Orthorhombic TiPt2 from first principles

This crystal was built from NbPt2 (Immm) by replacing Nb by Ti.

Method
r2SCAN: meta-GGA DFT (our DFT code), gave the structure
HSE06: hybrid DFT (our DFT code), relaxed for itself
PBEsol: plane-wave DFT (our DFT code), relaxed for itself
PET-MAD-S 1.6: machine-learned potential, relaxed for itself

Computing times, on virtual CPUs of a shared AMD EPYC server
Method | k-points | One run
r2SCAN (our DFT code) | 13×13×13 | 52 s on 1 CPU
r2SCAN (VASP) | 13×13×13 | not given
PBEsol (our DFT code) | 13×13×13 | 36 s on 1 CPU
TM (VASP) | 13×13×13 | not given
r2SCAN+SOC (our DFT code) | 13×13×13 | 1.7 min on 1 CPU
HSE06 (our DFT code) | 11×11×11 | 29 s on 6 CPUs
HSEsol (our DFT code) | 11×11×11 | 29 s on 6 CPUs
PET-MAD-S 1.6 | n/a | under 1 s on 1 CPU
PBEsol+DMFT (w2dynamics) | 16×16×16 | not given
One run is the wall time to compute the 3-atom cell from scratch, at fixed geometry with those k-points, plus any analysis of its bands, orbitals and charges, which differs between methods. DMFT's k-points and times are for primitive cells, which can have fewer atoms, and one run covers its bands and all the iterations of its loop.

The Fermi velocity is from interpolated bands, which at times puts it 10 to 20% too low. HSE06 tends to make a metal's bands too wide and its moments too large, so a GGA is often nearer to measurement. The density of states is a broadened average over interpolated bands, and can be 20% or more from the value at the Fermi level itself.

Structure
The crystal is orthorhombic (Immm). Its primitive cell in extended XYZ format, in Å:
3
Lattice="-2.8379 0 0 0 3.7369 0 1.419 -1.8684 -4.3118" pbc="T T T"
Ti 0 0 0
Pt -1.419 1.868 -1.381
Pt 0 0 -2.931

Stability
At 0 K, r2SCAN finds no imaginary vibration at the zone centre.

Properties
Property | Method and value
Formation energy (eV/atom) | r2SCAN gives −0.951, HSE06 gives −1.033, PBEsol gives −0.898, PET-MAD-S 1.6 gives −0.950
Volume per atom (Å³) | r2SCAN gives 15.24, HSE06 gives 15.13, PBEsol gives 14.95, PET-MAD-S 1.6 gives 15.34
Bulk modulus (GPa) | HSE06 gives 238, PBEsol gives 244, PET-MAD-S 1.6 gives 191
Density of states at E_F (states/eV per atom) | r2SCAN gives 0.58, HSE06 gives 0.37, PBEsol gives 0.64
Shear modulus (GPa) | HSE06 gives 87, PBEsol gives 94, PET-MAD-S 1.6 gives 75
Debye temperature from elasticity (K) | HSE06 gives 315, PBEsol gives 326, PET-MAD-S 1.6 gives 293
Highest phonon at Γ (cm⁻¹) | r2SCAN gives 220, HSE06 gives 221, PBEsol gives 228, PET-MAD-S 1.6 gives 218
Mean Fermi velocity (10⁵ m/s) | r2SCAN gives 4.5, HSE06 gives 6.1, PBEsol gives 4.3

It has no band gap in r2SCAN, and the states at the Fermi level are mainly Ti d and Pt d. It has none in HSE06 or HSEsol either. Dynamical mean-field theory (PBEsol+DMFT in w2dynamics; U = 3.7 eV and J = 0.57 eV on Ti d) describes the paramagnet at 600 K. Such results depend on U and J. The paramagnet is a Fermi liquid. It has a mass enhancement of 1.1 and no large unscreened d moment.